Relaxed structures: Zr2Al3

Superlattices of Zr2Al3 and Hf2Al3 were built with (100) interfaces. Each has n planes of Zr and then n of Hf, and n was varied. Each stands free: its atoms and lattice relaxed, so the two kinds of layer share one in-plane lattice. The two pure crystals are given unstrained, in the same structure.

Zr2Al3 (Fdd2), relaxed in BEEF-vdW (VASP):
{"group": "Fdd2", "cell": {"a": 9.614, "b": 13.951, "c": 5.586}, "sites": [["Al", "8a", 0, 0, 0.8626], ["Al", "16b", 0.0684, 0.385, 0.9912], ["Zr", "16b", 0.0677, 0.3027, 0.4995]]}

HfZrAl3 (Cc), 2 + 2 superlattice, relaxed in PBEsol (VASP):
{"group": "Cc", "cell": {"a": 5.514, "b": 9.511, "c": 7.399, "beta": 111.68}, "sites": [["Al", "4a", 0.0071, 0.1255, 0.0006], ["Al", "4a", 0.2716, 0.0577, 0.7717], ["Al", "4a", 0.4994, 0.1925, 0.2277], ["Hf", "4a", 0.0732, 0.1902, 0.3943], ["Zr", "4a", 0.1796, 0.4409, 0.1058]]}

HfZrAl3 (Cc), 2 + 2 superlattice, relaxed in BEEF-vdW (VASP):
{"group": "Cc", "cell": {"a": 5.555, "b": 9.57, "c": 7.466, "beta": 111.66}, "sites": [["Al", "4a", 0.0107, 0.1254, 0.0005], ["Al", "4a", 0.2696, 0.057, 0.7704], ["Al", "4a", 0.4987, 0.1931, 0.229], ["Hf", "4a", 0.0727, 0.1914, 0.3942], ["Zr", "4a", 0.1791, 0.442, 0.1058]]}

HfZrAl3 (C2), 4 + 4 superlattice, relaxed in PBEsol (VASP):
{"group": "C2", "cell": {"a": 13.758, "b": 5.51, "c": 9.513, "beta": 90.01}, "sites": [["Al", "2a", 0, 0.3694, 0], ["Al", "2b", 0, 0.8665, 0.5], ["Al", "4c", 0.114, 0.9893, 0.0671], ["Al", "4c", 0.1142, 0.4895, 0.5677], ["Al", "4c", 0.1354, 0.7392, 0.3166], ["Al", "4c", 0.1363, 0.2396, 0.8182], ["Al", "4c", 0.2499, 0.1177, 0.2497], ["Hf", "4c", 0.0534, 0.749, 0.8164], ["Hf", "4c", 0.1972, 0.4987, 0.0647], ["Zr", "4c", 0.0524, 0.2486, 0.3149], ["Zr", "4c", 0.1971, 0.9988, 0.5667]]}

HfZrAl3 (C2), 4 + 4 superlattice, relaxed in BEEF-vdW (VASP):
{"group": "C2", "cell": {"a": 13.883, "b": 5.552, "c": 9.573, "beta": 90.02}, "sites": [["Al", "2a", 0, 0.3657, 0], ["Al", "2b", 0, 0.8632, 0.5], ["Al", "4c", 0.1147, 0.9907, 0.0678], ["Al", "4c", 0.1147, 0.4907, 0.5683], ["Al", "4c", 0.1348, 0.7406, 0.3173], ["Al", "4c", 0.1356, 0.2408, 0.8188], ["Al", "4c", 0.2499, 0.1141, 0.2498], ["Hf", "4c", 0.0533, 0.7494, 0.8176], ["Hf", "4c", 0.1971, 0.4992, 0.0659], ["Zr", "4c", 0.0525, 0.249, 0.316], ["Zr", "4c", 0.1972, 0.9993, 0.5679]]}

Hf2Al3 (Fdd2), relaxed in r2SCAN (VASP):
{"group": "Fdd2", "cell": {"a": 9.479, "b": 13.746, "c": 5.494}, "sites": [["Al", "8a", 0, 0, 0.1354], ["Al", "16b", 0.068, 0.1146, 0.5092], ["Hf", "16b", 0.0664, 0.197, 0.001]]}

Hf2Al3 (Fdd2), relaxed in PBEsol (VASP):
{"group": "Fdd2", "cell": {"a": 9.468, "b": 13.679, "c": 5.482}, "sites": [["Al", "8a", 0, 0, 0.1298], ["Al", "16b", 0.0669, 0.1136, 0.5113], ["Hf", "16b", 0.0643, 0.1971, 0.0017]]}

Hf2Al3 (Fdd2), relaxed in BEEF-vdW (VASP):
{"group": "Fdd2", "cell": {"a": 9.527, "b": 13.807, "c": 5.525}, "sites": [["Al", "8a", 0, 0, 0.1335], ["Al", "16b", 0.0676, 0.1143, 0.51], ["Hf", "16b", 0.0656, 0.197, 0.0012]]}
